Relaxed structures from a DFT study of vanadium (V, which isn't a vacancy) on Si's site in Si (Fd-3m)

They can include metastable forms and reference structures, such as a clean host or a free molecule. Learned potentials proposed many of the starting structures, and made any amorphous part.

A periodic cell (Si53V, charge +1), relaxed in r2SCAN:
54
Lattice="8.1665 -8.1665 0 8.1665 0 8.1665 0 -8.1665 8.1665" pbc="T T T"
V 8.454 -7.877 1.145
Si 7.466 -5.914 2.072
Si 4.766 -3.401 2.064
Si 2.252 -0.701 2.072
Si 8.865 -10.188 3.375
Si 6.143 -7.465 3.376
Si 3.395 -4.771 3.406
Si 7.513 -8.818 4.736
Si 4.732 -6.122 4.788
Si 10.227 -6.107 4.76
Si 2.044 -3.434 4.788
Si 7.471 -3.389 4.772
Si 4.777 -0.694 4.772
Si 6.145 -10.187 6.088
Si 11.565 -10.212 6.123
Si 8.865 -7.468 6.114
Si 6.12 -4.768 6.124
Si 8.834 -12.999 6.182
Si 3.333 -7.494 6.182
Si 7.51 -0.658 7.337
Si 4.79 -8.828 7.45
Si 7.503 -11.541 7.451
Si 10.216 -8.837 7.47
Si 7.496 -6.117 7.469
Si 12.931 -6.115 7.463
Si 4.73 -3.436 7.472
Si 10.219 -3.404 7.463
Si 1.801 -6.36 7.678
Si 11.496 -13.003 8.826
Si 6.095 -12.869 8.788
Si 3.464 -10.237 8.788
Si 8.858 -10.197 8.835
Si 14.309 -10.192 8.802
Si 6.135 -7.475 8.835
Si 11.578 -7.472 8.829
Si 8.861 -4.755 8.829
Si 10.236 -11.55 10.177
Si 7.497 -8.835 10.186
Si 12.954 -8.83 10.169
Si 4.782 -6.097 10.178
Si 10.213 -6.12 10.188
Si 7.503 -3.38 10.169
Si 14.31 -12.904 11.54
Si 11.595 -10.188 11.54
Si 11.644 -15.602 11.606
Si 8.901 -12.855 11.607
Si 6.142 -10.19 11.561
Si 8.854 -7.479 11.554
Si 12.951 -11.548 12.895
Si 10.23 -8.836 12.897
Si 7.496 -6.104 12.896
Si 14.281 -15.612 14.244
Si 8.89 -10.221 14.244
Si 11.594 -12.907 14.27

A periodic cell (Si53V, charge +1, atomic moments summing to 1.7 μB), relaxed in r2SCAN:
54
Lattice="8.1665 -8.1665 0 8.1665 0 8.1665 0 -8.1665 8.1665" pbc="T T T"
V 8.696 -7.636 1.136
Si 7.327 -5.86 2.147
Si 4.77 -3.396 2.065
Si 2.305 -0.84 2.146
Si 8.842 -10.222 3.36
Si 6.109 -7.488 3.361
Si 3.388 -4.776 3.388
Si 7.509 -8.822 4.717
Si 10.216 -6.119 4.745
Si 4.732 -6.127 4.778
Si 2.039 -3.432 4.779
Si 7.482 -3.372 4.798
Si 4.795 -0.684 4.799
Si 6.144 -10.185 6.072
Si 11.565 -10.222 6.111
Si 8.856 -7.476 6.098
Si 6.111 -4.769 6.11
Si 8.85 -12.981 6.154
Si 3.348 -7.478 6.156
Si 7.51 -11.534 7.434
Si 4.796 -8.82 7.435
Si 10.211 -8.841 7.459
Si 7.492 -6.121 7.459
Si 12.919 -6.127 7.451
Si 4.722 -3.445 7.479
Si 10.207 -3.417 7.451
Si 7.496 -0.674 7.507
Si 1.918 -6.244 7.618
Si 6.084 -12.857 8.748
Si 3.474 -10.249 8.748
Si 11.524 -12.973 8.815
Si 8.855 -10.195 8.828
Si 14.265 -10.236 8.781
Si 6.137 -7.478 8.829
Si 11.569 -7.483 8.823
Si 8.85 -4.765 8.824
Si 10.23 -11.549 10.176
Si 12.929 -8.86 10.159
Si 7.499 -8.834 10.188
Si 4.781 -6.104 10.175
Si 10.203 -6.131 10.184
Si 7.472 -3.405 10.159
Si 11.641 -15.62 11.589
Si 8.884 -12.86 11.589
Si 14.308 -12.928 11.55
Si 6.145 -10.188 11.564
Si 11.573 -10.19 11.551
Si 8.85 -7.481 11.563
Si 12.946 -11.554 12.889
Si 10.211 -8.84 12.921
Si 7.49 -6.122 12.923
Si 14.322 -15.651 14.303
Si 11.584 -12.917 14.253
Si 8.853 -10.181 14.301

A periodic cell (Si53V, charge -1, atomic moments summing to 1.7 μB), relaxed in r2SCAN:
54
Lattice="8.1665 -8.1665 0 8.1665 0 8.1665 0 -8.1665 8.1665" pbc="T T T"
Si 4.765 -3.401 2.03
Si 7.425 -6.056 2.1
Si 2.108 -0.744 2.1
Si 8.852 -10.225 3.417
Si 6.108 -7.477 3.416
Si 3.402 -4.764 3.405
Si 7.488 -8.843 4.748
Si 10.21 -6.124 4.748
Si 4.753 -6.134 4.769
Si 2.032 -3.414 4.769
Si 7.497 -3.391 4.768
Si 4.775 -0.67 4.767
Si 8.859 -12.935 6.127
Si 6.128 -10.204 6.117
Si 11.571 -10.209 6.12
Si 3.396 -7.47 6.127
Si 8.849 -7.484 6.119
Si 6.123 -4.761 6.121
Si 7.478 -0.691 7.447
Si 7.489 -11.571 7.471
Si 4.76 -8.843 7.47
Si 10.21 -8.845 7.479
Si 2.037 -6.127 7.466
Si 7.487 -6.123 7.478
Si 12.938 -6.124 7.471
Si 4.762 -3.403 7.481
Si 10.21 -3.397 7.472
Si 6.117 -12.919 8.841
Si 11.565 -12.934 8.807
Si 3.415 -10.216 8.84
Si 8.848 -10.212 8.844
Si 14.292 -10.208 8.808
Si 6.119 -7.485 8.844
Si 11.577 -7.483 8.843
Si 8.849 -4.757 8.843
V 8.83 -15.67 8.95
Si 10.216 -11.579 10.191
Si 7.489 -8.844 10.199
Si 12.945 -8.848 10.19
Si 4.752 -6.117 10.191
Si 10.209 -6.124 10.2
Si 7.484 -3.388 10.19
Si 11.588 -15.655 11.581
Si 8.847 -12.91 11.582
Si 14.295 -12.93 11.552
Si 6.128 -10.205 11.57
Si 11.571 -10.204 11.553
Si 8.848 -7.484 11.572
Si 12.933 -11.567 12.912
Si 10.217 -8.848 12.924
Si 7.483 -6.117 12.924
Si 14.295 -15.659 14.287
Si 11.57 -12.93 14.284
Si 8.843 -10.205 14.287

A periodic cell (Si53V, charge -1, atomic moments summing to 2.7 μB), relaxed in r2SCAN:
54
Lattice="8.1665 -8.1665 0 8.1665 0 8.1665 0 -8.1665 8.1665" pbc="T T T"
Si 4.761 -3.406 2.043
Si 7.342 -6.028 2.145
Si 2.141 -0.812 2.138
Si 8.838 -10.241 3.408
Si 6.083 -7.494 3.412
Si 3.39 -4.774 3.403
Si 7.489 -8.841 4.726
Si 10.204 -6.132 4.731
Si 4.728 -6.13 4.774
Si 2.032 -3.435 4.773
Si 7.495 -3.38 4.778
Si 4.788 -0.673 4.78
Si 8.869 -12.949 6.134
Si 6.132 -10.201 6.1
Si 11.576 -10.226 6.108
Si 3.385 -7.464 6.133
Si 8.844 -7.489 6.103
Si 6.108 -4.757 6.108
Si 7.496 -11.566 7.455
Si 10.213 -8.852 7.455
Si 4.768 -8.837 7.454
Si 2.061 -6.112 7.488
Si 7.482 -6.119 7.456
Si 12.925 -6.134 7.458
Si 4.772 -3.396 7.489
Si 10.201 -3.407 7.458
Si 7.522 -0.645 7.551
Si 6.109 -12.914 8.804
Si 11.578 -12.923 8.81
Si 3.42 -10.222 8.804
Si 8.851 -10.206 8.832
Si 14.3 -10.196 8.811
Si 6.127 -7.483 8.832
Si 11.565 -7.491 8.833
Si 8.841 -4.765 8.833
V 8.886 -15.603 9.053
Si 10.219 -11.57 10.182
Si 12.933 -8.854 10.18
Si 7.492 -8.842 10.191
Si 4.764 -6.116 10.183
Si 10.203 -6.128 10.188
Si 7.478 -3.397 10.18
Si 11.598 -15.658 11.565
Si 8.845 -12.907 11.563
Si 14.303 -12.938 11.557
Si 6.133 -10.201 11.565
Si 11.561 -10.197 11.557
Si 8.849 -7.485 11.57
Si 12.932 -11.567 12.902
Si 10.208 -8.846 12.934
Si 7.486 -6.126 12.935
Si 14.32 -15.676 14.313
Si 11.565 -12.935 14.265
Si 8.825 -10.18 14.312

A periodic cell (Si53V, atomic moments summing to 1 μB), relaxed in r2SCAN:
54
Lattice="8.1665 -8.1665 0 8.1665 0 8.1665 0 -8.1665 8.1665" pbc="T T T"
Si 4.763 -3.403 2.042
Si 7.4 -6.027 2.123
Si 2.135 -0.772 2.125
Si 8.845 -10.237 3.436
Si 6.098 -7.485 3.434
Si 3.398 -4.769 3.404
Si 7.492 -8.84 4.761
Si 4.745 -6.122 4.781
Si 10.205 -6.127 4.76
Si 2.043 -3.424 4.782
Si 7.486 -3.384 4.774
Si 4.779 -0.681 4.773
Si 8.831 -12.94 6.117
Si 6.125 -10.205 6.113
Si 11.572 -10.21 6.127
Si 3.393 -7.496 6.116
Si 8.849 -7.484 6.13
Si 6.124 -4.759 6.127
Si 1.987 -6.176 7.444
Si 7.523 -0.645 7.403
Si 7.488 -11.563 7.469
Si 4.767 -8.843 7.468
Si 10.213 -8.847 7.48
Si 7.486 -6.12 7.48
Si 12.929 -6.124 7.468
Si 4.765 -3.401 7.483
Si 10.21 -3.406 7.469
Si 11.545 -12.954 8.82
Si 6.11 -12.913 8.821
Si 3.419 -10.223 8.821
Si 8.846 -10.208 8.841
Si 14.319 -10.181 8.82
Si 6.123 -7.487 8.84
Si 11.575 -7.481 8.841
Si 8.851 -4.759 8.841
V 8.82 -15.681 9.028
Si 10.209 -11.574 10.188
Si 7.488 -8.844 10.195
Si 12.946 -8.837 10.19
Si 4.756 -6.126 10.188
Si 10.21 -6.123 10.194
Si 7.493 -3.39 10.19
Si 14.285 -12.919 11.539
Si 11.582 -10.212 11.539
Si 11.597 -15.644 11.595
Si 8.858 -12.898 11.596
Si 6.13 -10.201 11.566
Si 8.849 -7.484 11.559
Si 12.933 -11.566 12.909
Si 10.224 -8.852 12.894
Si 7.478 -6.111 12.894
Si 14.293 -15.632 14.268
Si 11.572 -12.929 14.278
Si 8.873 -10.206 14.269

A periodic cell (Si53V, atomic moments summing to 2.4 μB), relaxed in r2SCAN:
54
Lattice="8.1665 -8.1665 0 8.1665 0 8.1665 0 -8.1665 8.1665" pbc="T T T"
Si 7.325 -5.962 2.149
Si 4.764 -3.402 2.056
Si 2.203 -0.84 2.148
Si 8.839 -10.25 3.409
Si 6.081 -7.49 3.411
Si 3.389 -4.776 3.396
Si 7.493 -8.838 4.735
Si 10.205 -6.129 4.733
Si 4.733 -6.127 4.786
Si 2.039 -3.431 4.786
Si 7.49 -3.373 4.784
Si 4.794 -0.677 4.784
Si 8.853 -12.956 6.139
Si 6.13 -10.201 6.092
Si 11.575 -10.211 6.112
Si 3.374 -7.477 6.14
Si 8.849 -7.483 6.103
Si 6.121 -4.759 6.113
Si 7.496 -11.553 7.453
Si 4.777 -8.836 7.454
Si 10.21 -8.844 7.462
Si 1.999 -6.164 7.525
Si 7.488 -6.123 7.462
Si 12.919 -6.13 7.453
Si 4.763 -3.403 7.478
Si 10.204 -3.417 7.454
Si 7.521 -0.649 7.512
Si 6.093 -12.894 8.783
Si 11.564 -12.934 8.805
Si 3.438 -10.24 8.783
Si 8.848 -10.201 8.83
Si 14.294 -10.205 8.805
Si 6.131 -7.484 8.831
Si 11.567 -7.484 8.83
Si 8.848 -4.766 8.831
V 8.836 -15.662 9.136
Si 10.219 -11.562 10.175
Si 12.929 -8.853 10.177
Si 7.495 -8.838 10.19
Si 4.769 -6.115 10.175
Si 10.203 -6.13 10.189
Si 7.478 -3.405 10.176
Si 14.297 -12.934 11.549
Si 11.568 -10.202 11.55
Si 11.613 -15.644 11.573
Si 8.859 -12.887 11.573
Si 6.14 -10.194 11.561
Si 8.848 -7.484 11.566
Si 12.934 -11.566 12.897
Si 10.213 -8.846 12.919
Si 7.485 -6.121 12.92
Si 14.317 -15.655 14.302
Si 11.569 -12.932 14.256
Si 8.848 -10.185 14.301

A periodic cell (Si53V, charge +1, atomic moments summing to 2.7 μB), relaxed in r2SCAN:
54
Lattice="8.1665 -8.1665 0 8.1665 0 8.1665 0 -8.1665 8.1665" pbc="T T T"
Si 7.456 -6.18 1.986
Si 4.734 -3.403 1.996
Si 2.01 -0.695 2.017
Si 8.835 -10.222 3.367
Si 6.103 -7.487 3.379
Si 3.385 -4.773 3.353
Si 7.465 -8.865 4.713
Si 4.721 -6.13 4.736
Si 10.184 -6.125 4.702
Si 2.032 -3.429 4.732
Si 7.407 -3.345 4.761
Si 4.795 -0.689 4.76
Si 8.842 -12.969 6.084
Si 6.104 -10.22 6.069
Si 11.558 -10.215 6.075
Si 3.346 -7.484 6.092
Si 8.831 -7.505 6.06
Si 6.1 -4.78 6.088
Si 7.473 -11.589 7.41
Si 4.737 -8.854 7.408
Si 10.2 -8.853 7.43
Si 7.484 -6.134 7.427
Si 12.922 -6.131 7.422
Si 10.203 -3.425 7.414
Si 4.806 -3.348 7.435
Si 7.516 -0.666 7.42
Si 1.9 -6.248 7.488
Si 11.569 -12.95 8.633
Si 6.126 -12.941 8.78
Si 3.364 -10.192 8.764
Si 8.831 -10.235 8.772
Si 14.334 -10.166 8.795
Si 6.109 -7.511 8.768
Si 11.565 -7.493 8.786
Si 8.84 -4.771 8.788
V 9.985 -14.43 10.003
Si 10.204 -11.596 10.123
Si 7.488 -8.852 10.134
Si 12.934 -8.842 10.145
Si 4.747 -6.128 10.104
Si 10.203 -6.132 10.142
Si 7.486 -3.401 10.142
Si 11.617 -15.705 11.534
Si 14.27 -12.933 11.483
Si 6.105 -10.189 11.493
Si 11.573 -10.23 11.485
Si 8.836 -7.489 11.501
Si 8.791 -12.864 11.568
Si 10.218 -8.849 12.838
Si 7.477 -6.114 12.847
Si 12.929 -11.575 12.852
Si 11.576 -12.936 14.216
Si 8.888 -10.182 14.239
Si 14.331 -15.629 14.253

A periodic cell (Si53V, charge +1, atomic moments summing to 3 μB), relaxed in r2SCAN:
54
Lattice="8.1665 -8.1665 0 8.1665 0 8.1665 0 -8.1665 8.1665" pbc="T T T"
Si 4.762 -3.383 2.043
Si 2.148 -0.773 2.124
Si 7.325 -5.941 2.212
Si 8.836 -10.233 3.396
Si 6.097 -7.518 3.413
Si 3.403 -4.766 3.378
Si 7.502 -8.848 4.753
Si 4.747 -6.12 4.764
Si 10.231 -6.128 4.758
Si 2.057 -3.415 4.76
Si 7.481 -3.388 4.753
Si 4.786 -0.687 4.755
Si 8.857 -12.936 6.109
Si 6.137 -10.209 6.102
Si 11.578 -10.204 6.104
Si 3.394 -7.488 6.113
Si 8.859 -7.483 6.104
Si 6.132 -4.766 6.102
Si 7.433 -0.753 7.397
Si 7.512 -11.554 7.458
Si 4.786 -8.836 7.453
Si 10.221 -8.842 7.463
Si 2.037 -6.139 7.467
Si 7.499 -6.123 7.459
Si 12.933 -6.131 7.46
Si 4.758 -3.421 7.46
Si 10.219 -3.411 7.455
Si 6.111 -12.896 8.79
Si 11.565 -12.945 8.805
Si 3.423 -10.208 8.789
Si 8.863 -10.199 8.826
Si 14.281 -10.229 8.813
Si 6.14 -7.481 8.82
Si 11.577 -7.483 8.825
Si 8.857 -4.762 8.818
V 8.746 -15.642 8.988
Si 10.236 -11.556 10.166
Si 12.932 -8.854 10.17
Si 7.508 -8.832 10.178
Si 4.782 -6.114 10.17
Si 10.215 -6.123 10.178
Si 7.491 -3.41 10.173
Si 14.303 -12.929 11.539
Si 6.148 -10.185 11.539
Si 11.587 -10.211 11.547
Si 8.862 -7.48 11.546
Si 11.607 -15.624 11.558
Si 8.91 -12.891 11.575
Si 12.951 -11.568 12.901
Si 10.228 -8.841 12.893
Si 7.503 -6.113 12.897
Si 14.308 -15.628 14.259
Si 11.591 -12.923 14.268
Si 8.882 -10.202 14.258

A periodic cell (Si127V, charge +1, atomic moments summing to 2.9 μB), relaxed in r2SCAN:
128
Lattice="10.8887 -10.8887 0 10.8887 0 10.8887 0 -10.8887 10.8887" pbc="T T T"
Si 7.468 -6.107 2.054
Si 4.766 -3.406 2.058
Si 2.11 -0.752 2.122
Si 10.07 -8.708 2.191
Si 11.557 -12.945 3.419
Si 8.817 -10.233 3.433
Si 6.12 -7.487 3.402
Si 3.393 -4.761 3.405
Si 10.211 -11.571 4.784
Si 12.933 -8.851 4.784
Si 7.461 -8.844 4.788
Si 4.756 -6.127 4.771
Si 10.201 -6.105 4.784
Si 2.038 -3.42 4.789
Si 7.487 -3.396 4.767
Si 4.779 -0.681 4.785
Si 11.558 -15.658 6.137
Si 8.84 -12.932 6.133
Si 14.289 -12.928 6.125
Si 6.109 -10.211 6.138
Si 11.567 -10.206 6.137
Si 3.393 -7.487 6.131
Si 8.845 -7.485 6.125
Si 6.122 -4.759 6.119
Si 10.204 -14.29 7.493
Si 7.482 -11.566 7.49
Si 12.932 -11.57 7.494
Si 4.757 -8.846 7.492
Si 10.204 -8.843 7.493
Si 15.652 -8.843 7.492
Si 2.038 -6.122 7.491
Si 7.479 -6.122 7.491
Si 12.928 -6.123 7.489
Si 4.764 -3.405 7.493
Si 10.2 -3.403 7.487
Si 7.48 -0.68 7.487
Si 6.123 -12.927 8.849
Si 11.566 -12.928 8.85
Si 8.842 -10.205 8.849
Si 14.29 -10.204 8.85
Si 6.114 -7.483 8.85
Si 11.566 -7.482 8.849
Si 11.571 -18.372 8.851
Si 14.288 -15.656 8.852
Si 8.842 -15.649 8.852
Si 17.016 -12.927 8.851
Si 3.397 -10.201 8.854
Si 8.843 -4.757 8.851
Si 10.215 -17.002 10.208
Si 7.483 -14.286 10.212
Si 12.931 -14.287 10.209
Si 4.766 -11.562 10.21
Si 10.206 -11.565 10.21
Si 15.648 -11.57 10.208
Si 18.36 -8.85 10.211
Si 2.056 -8.825 10.2
Si 7.482 -8.841 10.209
Si 12.927 -8.845 10.21
Si 4.767 -6.118 10.219
Si 10.204 -6.123 10.209
Si 15.647 -6.121 10.212
Si 7.468 -3.416 10.217
Si 12.926 -3.41 10.212
Si 10.146 -0.738 10.161
Si 8.826 -18.351 11.549
Si 14.293 -18.368 11.563
Si 17.007 -15.655 11.575
Si 6.116 -15.644 11.563
Si 11.565 -15.641 11.573
Si 3.406 -12.933 11.557
Si 8.844 -12.925 11.569
Si 14.289 -12.927 11.572
Si 19.717 -12.944 11.571
Si 6.124 -10.204 11.572
Si 11.566 -10.205 11.571
Si 17.001 -10.205 11.574
Si 8.844 -7.482 11.569
Si 14.287 -7.482 11.57
Si 11.564 -4.765 11.572
V 11.502 -21.077 11.659
Si 12.938 -16.997 12.924
Si 10.208 -14.279 12.932
Si 15.65 -14.289 12.932
Si 7.488 -11.563 12.932
Si 12.927 -11.566 12.933
Si 18.356 -11.574 12.928
Si 4.767 -8.839 12.93
Si 10.205 -8.843 12.931
Si 15.642 -8.844 12.934
Si 7.483 -6.124 12.933
Si 12.927 -6.125 12.933
Si 10.201 -3.41 12.934
Si 14.304 -21.084 14.304
Si 17.014 -18.372 14.295
Si 11.6 -18.346 14.318
Si 19.731 -15.655 14.296
Si 8.851 -15.645 14.287
Si 14.292 -15.646 14.298
Si 6.125 -12.92 14.29
Si 11.568 -12.925 14.296
Si 17.005 -12.932 14.299
Si 8.846 -10.204 14.292
Si 14.286 -10.207 14.296
Si 11.565 -7.484 14.293
Si 15.653 -17.011 15.655
Si 12.928 -14.284 15.656
Si 18.372 -14.29 15.656
Si 10.208 -11.562 15.655
Si 15.646 -11.567 15.657
Si 7.487 -8.845 15.655
Si 12.925 -8.844 15.655
Si 10.206 -6.124 15.656
Si 17.016 -21.085 17.021
Si 14.294 -18.368 17.02
Si 19.732 -18.371 17.016
Si 11.575 -15.641 17.023
Si 17.011 -15.65 17.017
Si 8.849 -12.92 17.015
Si 14.289 -12.927 17.02
Si 11.566 -10.204 17.016
Si 18.373 -17.01 18.379
Si 15.651 -14.289 18.379
Si 12.929 -11.562 18.377
Si 10.207 -8.839 18.377
Si 19.729 -21.087 19.733
Si 17.009 -18.368 19.739
Si 14.289 -15.651 19.736
Si 11.575 -12.932 19.734

A periodic cell (Si127V, charge -1, atomic moments summing to 1.7 μB), relaxed in r2SCAN:
128
Lattice="10.8887 -10.8887 0 10.8887 0 10.8887 0 -10.8887 10.8887" pbc="T T T"
Si 7.48 -6.117 2.037
Si 4.771 -3.409 2.037
Si 10.16 -8.797 2.089
Si 2.09 -0.729 2.089
Si 11.58 -12.944 3.419
Si 8.833 -10.196 3.419
Si 6.124 -7.487 3.405
Si 3.402 -4.764 3.405
Si 10.21 -11.566 4.756
Si 7.475 -8.853 4.775
Si 12.929 -8.848 4.756
Si 4.762 -6.127 4.766
Si 10.214 -6.114 4.773
Si 2.035 -3.414 4.775
Si 7.488 -3.399 4.765
Si 4.774 -0.674 4.773
Si 11.573 -15.654 6.129
Si 8.851 -12.926 6.121
Si 14.292 -12.931 6.126
Si 6.123 -10.204 6.129
Si 11.57 -10.207 6.121
Si 3.4 -7.489 6.129
Si 8.846 -7.484 6.126
Si 6.125 -4.764 6.127
Si 10.206 -14.293 7.483
Si 7.484 -11.571 7.483
Si 12.93 -11.567 7.484
Si 4.768 -8.855 7.48
Si 10.21 -8.847 7.484
Si 15.656 -8.843 7.482
Si 2.033 -6.121 7.48
Si 7.485 -6.125 7.491
Si 12.934 -6.121 7.482
Si 4.764 -3.403 7.491
Si 10.216 -3.408 7.479
Si 7.48 -0.673 7.479
Si 11.58 -18.366 8.84
Si 11.569 -12.931 8.845
Si 3.411 -10.196 8.84
Si 8.846 -10.208 8.845
Si 14.294 -10.206 8.845
Si 11.571 -7.484 8.845
Si 8.849 -15.653 8.85
Si 14.289 -15.656 8.85
Si 6.124 -12.928 8.85
Si 17.017 -12.928 8.85
Si 6.12 -7.489 8.85
Si 8.849 -4.761 8.85
Si 10.209 -17.019 10.205
Si 7.483 -14.294 10.208
Si 12.927 -14.292 10.209
Si 4.758 -11.568 10.205
Si 10.208 -11.57 10.206
Si 15.654 -11.565 10.209
Si 2.072 -8.815 10.171
Si 7.484 -8.85 10.209
Si 12.932 -8.845 10.206
Si 18.382 -8.848 10.206
Si 4.77 -6.118 10.215
Si 10.212 -6.123 10.209
Si 15.657 -6.12 10.207
Si 7.476 -3.412 10.215
Si 12.93 -3.396 10.206
Si 10.17 -0.719 10.164
V 11.563 -21.102 11.591
Si 8.836 -18.363 11.576
Si 14.3 -18.366 11.55
Si 6.125 -15.652 11.578
Si 11.57 -15.661 11.57
Si 17.012 -15.654 11.566
Si 3.414 -12.94 11.575
Si 8.845 -12.932 11.57
Si 14.293 -12.931 11.569
Si 19.723 -12.942 11.55
Si 6.116 -10.207 11.57
Si 11.57 -10.207 11.569
Si 17.021 -10.208 11.57
Si 8.846 -7.484 11.569
Si 14.294 -7.483 11.569
Si 11.568 -4.756 11.57
Si 12.932 -17.023 12.927
Si 10.211 -14.293 12.925
Si 15.655 -14.293 12.93
Si 7.484 -11.566 12.925
Si 12.931 -11.569 12.93
Si 18.386 -11.569 12.926
Si 4.753 -8.845 12.927
Si 10.208 -8.846 12.93
Si 15.655 -8.848 12.926
Si 7.484 -6.122 12.93
Si 12.929 -6.122 12.926
Si 10.208 -3.391 12.926
Si 14.305 -21.106 14.306
Si 11.56 -18.361 14.306
Si 17.011 -18.379 14.287
Si 8.848 -15.65 14.292
Si 14.287 -15.654 14.287
Si 19.741 -15.648 14.286
Si 6.126 -12.928 14.292
Si 11.568 -12.931 14.292
Si 17.018 -12.924 14.287
Si 8.846 -10.208 14.292
Si 14.293 -10.206 14.292
Si 11.571 -7.484 14.292
Si 15.652 -17.014 15.647
Si 18.377 -14.289 15.648
Si 12.93 -14.293 15.653
Si 10.213 -11.564 15.653
Si 15.656 -11.568 15.653
Si 12.927 -8.85 15.653
Si 7.483 -8.847 15.653
Si 10.209 -6.121 15.652
Si 17.014 -21.101 17.016
Si 14.288 -18.377 17.01
Si 19.739 -18.377 17.013
Si 11.565 -15.652 17.016
Si 17.014 -15.652 17.011
Si 8.85 -12.927 17.017
Si 14.289 -12.927 17.013
Si 11.569 -10.208 17.024
Si 18.376 -17.013 18.372
Si 15.652 -14.29 18.372
Si 12.933 -11.57 18.382
Si 10.207 -8.845 18.382
Si 19.726 -21.107 19.726
Si 17.016 -18.376 19.739
Si 14.29 -15.649 19.739
Si 11.56 -12.94 19.726

A periodic cell (Si127V, atomic moments summing to 2.3 μB), relaxed in r2SCAN:
128
Lattice="10.8887 -10.8887 0 10.8887 0 10.8887 0 -10.8887 10.8887" pbc="T T T"
Si 10.097 -8.736 2.133
Si 7.475 -6.115 2.051
Si 4.773 -3.413 2.051
Si 2.151 -0.79 2.132
Si 11.565 -12.955 3.419
Si 8.822 -10.211 3.419
Si 6.119 -7.49 3.401
Si 3.398 -4.77 3.401
Si 10.211 -11.566 4.766
Si 12.927 -8.851 4.766
Si 7.465 -8.848 4.787
Si 4.757 -6.132 4.773
Si 10.207 -6.103 4.787
Si 2.041 -3.424 4.787
Si 7.492 -3.396 4.773
Si 4.785 -0.681 4.787
Si 11.568 -15.661 6.135
Si 8.847 -12.93 6.119
Si 14.296 -12.936 6.125
Si 6.116 -10.209 6.136
Si 11.568 -10.209 6.125
Si 3.396 -7.493 6.134
Si 8.842 -7.482 6.125
Si 6.124 -4.764 6.12
Si 10.204 -14.293 7.483
Si 7.484 -11.574 7.483
Si 12.932 -11.572 7.485
Si 4.759 -8.855 7.492
Si 10.205 -8.845 7.485
Si 15.654 -8.844 7.483
Si 2.034 -6.129 7.492
Si 7.481 -6.121 7.496
Si 12.934 -6.123 7.484
Si 4.767 -3.408 7.496
Si 10.214 -3.398 7.494
Si 7.49 -0.675 7.494
Si 8.846 -15.651 8.847
Si 14.291 -15.661 8.849
Si 6.125 -12.931 8.847
Si 11.567 -12.932 8.842
Si 17.021 -12.932 8.85
Si 8.845 -10.21 8.842
Si 14.292 -10.207 8.841
Si 6.116 -7.486 8.849
Si 11.57 -7.485 8.842
Si 8.845 -4.757 8.85
Si 11.58 -18.379 8.852
Si 3.398 -10.195 8.852
Si 10.215 -17.009 10.201
Si 7.485 -14.292 10.209
Si 12.93 -14.291 10.205
Si 4.767 -11.561 10.201
Si 10.207 -11.57 10.205
Si 15.651 -11.569 10.204
Si 18.37 -8.855 10.202
Si 2.052 -8.835 10.212
Si 7.485 -8.848 10.205
Si 12.931 -8.846 10.204
Si 4.773 -6.115 10.222
Si 10.208 -6.125 10.205
Si 15.653 -6.124 10.209
Si 7.478 -3.411 10.223
Si 12.923 -3.408 10.202
Si 10.199 -0.69 10.213
Si 8.825 -18.353 11.543
Si 3.424 -12.952 11.543
Si 14.301 -18.365 11.552
Si 6.125 -15.652 11.567
Si 11.571 -15.653 11.569
Si 17.014 -15.652 11.573
Si 8.847 -12.93 11.568
Si 14.291 -12.931 11.567
Si 19.727 -12.939 11.553
Si 6.124 -10.206 11.569
Si 11.569 -10.208 11.565
Si 17.013 -10.212 11.568
Si 8.847 -7.487 11.566
Si 14.291 -7.486 11.568
Si 11.566 -4.765 11.568
V 11.571 -21.094 11.71
Si 12.938 -17.012 12.924
Si 10.211 -14.289 12.927
Si 15.651 -14.29 12.933
Si 7.488 -11.566 12.927
Si 12.93 -11.569 12.929
Si 18.373 -11.576 12.925
Si 15.65 -8.85 12.926
Si 4.765 -8.84 12.924
Si 10.208 -8.848 12.929
Si 7.487 -6.127 12.932
Si 12.927 -6.127 12.926
Si 10.201 -3.405 12.925
Si 14.316 -21.094 14.307
Si 11.574 -18.35 14.307
Si 17.016 -18.379 14.292
Si 14.288 -15.65 14.292
Si 19.738 -15.655 14.292
Si 8.85 -15.647 14.289
Si 6.13 -12.927 14.289
Si 11.568 -12.929 14.292
Si 17.011 -12.927 14.292
Si 8.848 -10.209 14.292
Si 14.29 -10.208 14.291
Si 11.569 -7.487 14.292
Si 15.652 -17.014 15.648
Si 18.375 -14.291 15.649
Si 12.927 -14.29 15.656
Si 10.212 -11.565 15.656
Si 15.65 -11.567 15.657
Si 7.487 -8.851 15.656
Si 12.927 -8.85 15.655
Si 10.21 -6.127 15.656
Si 17.022 -21.098 17.025
Si 14.29 -18.376 17.009
Si 19.738 -18.379 17.016
Si 17.013 -15.653 17.009
Si 11.568 -15.644 17.025
Si 8.853 -12.924 17.021
Si 14.287 -12.928 17.016
Si 11.569 -10.208 17.023
Si 18.375 -17.014 18.373
Si 15.652 -14.291 18.373
Si 12.931 -11.569 18.386
Si 10.208 -8.847 18.386
Si 19.74 -21.109 19.741
Si 17.012 -18.374 19.735
Si 14.292 -15.654 19.735
Si 11.559 -12.926 19.741
